Relaxed structures: NbO2

In a sheet of NbO2, every Nb atom was replaced by V or Ta. Each began in the structure of NbO2, and the atoms and the in-plane lattice relaxed within its symmetry.

A sheet of VO2, spin-polarized, relaxed in PBEsol (VASP):
3
Lattice="2.7132 0 0 -1.3566 2.3497 0 0 0 15.2261" pbc="T T F"
O 0 1.566 6.486
V 1.357 0.783 7.613
O 0 1.566 8.74

A sheet of VO2, held on the lattice of NbO2, spin-polarized, relaxed in PBEsol (VASP):
3
Lattice="2.9468 0 0 -1.4734 2.552 0 0 0 15.6155" pbc="T T F"
O 0 1.701 6.712
V 1.473 0.851 7.808
O 0 1.701 8.904
